Relaxed structures: Li2H4O2BrI

In Li2H4O2BrI, a fraction x of the Li atoms was replaced by Na. Every composition used one cell of 10 atoms with 2 of these sites, and the atoms and the lattice relaxed.

Li2H4O2BrI (Pmm2), relaxed in r2SCAN+D3(BJ)-ATM:
{"group": "Pmm2", "cell": {"a": 4.177, "b": 6.132, "c": 5.426}, "sites": [["Br", "1d", 0.5, 0.5, 0.2364], ["H", "2e", 0.1824, 0, 0.3462], ["H", "2f", 0.1826, 0.5, 0.6321], ["I", "1c", 0.5, 0, 0.7368], ["Li", "2g", 0, 0.2584, 0.0019], ["O", "1a", 0, 0, 0.2329], ["O", "1b", 0, 0.5, 0.744]]}

NaLiH4O2BrI (Pm), relaxed in PBEsol:
{"group": "Pm", "cell": {"a": 5.326, "b": 4.327, "c": 6.694, "beta": 90.27}, "sites": [["Br", "1b", 0.7491, 0.5, 0.4819], ["H", "2c", 0.3926, 0.1789, 0.466], ["H", "2c", 0.6354, 0.1787, 0.0464], ["I", "1b", 0.2606, 0.5, 0.003], ["Li", "1a", 0.0182, 0, 0.2485], ["Na", "1a", 0.9771, 0, 0.7334], ["O", "1a", 0.276, 0, 0.4644], ["O", "1a", 0.7525, 0, 0.0439]]}

NaLiH4O2BrI (Pm), relaxed in r2SCAN+D3(BJ)-ATM:
{"group": "Pm", "cell": {"a": 5.428, "b": 4.31, "c": 6.603, "beta": 90.07}, "sites": [["Br", "1b", 0.2406, 0.5, 0.4819], ["H", "2c", 0.36, 0.177, 0.0476], ["H", "2c", 0.6139, 0.1771, 0.4671], ["I", "1b", 0.7418, 0.5, 0.9972], ["Li", "1a", 0.9836, 0, 0.249], ["Na", "1a", 0.0236, 0, 0.7332], ["O", "1a", 0.2477, 0, 0.0443], ["O", "1a", 0.7256, 0, 0.465]]}

Na2H4O2BrI (Pmm2), relaxed in PBEsol:
{"group": "Pmm2", "cell": {"a": 4.397, "b": 7.088, "c": 5.488}, "sites": [["Br", "1d", 0.5, 0.5, 0.2424], ["H", "2e", 0.1749, 0, 0.384], ["H", "2f", 0.1755, 0.5, 0.5877], ["I", "1c", 0.5, 0, 0.7461], ["Na", "2g", 0, 0.2604, 0.0042], ["O", "1a", 0, 0, 0.2699], ["O", "1b", 0, 0.5, 0.7006]]}

Na2H4O2BrI (Pmm2), relaxed in r2SCAN+D3(BJ)-ATM:
{"group": "Pmm2", "cell": {"a": 4.372, "b": 6.928, "c": 5.604}, "sites": [["Br", "1d", 0.5, 0.5, 0.2331], ["H", "2e", 0.1736, 0, 0.3793], ["H", "2f", 0.1741, 0.5, 0.5942], ["I", "1c", 0.5, 0, 0.749], ["Na", "2g", 0, 0.2607, 0.0046], ["O", "1a", 0, 0, 0.27], ["O", "1b", 0, 0.5, 0.7024]]}
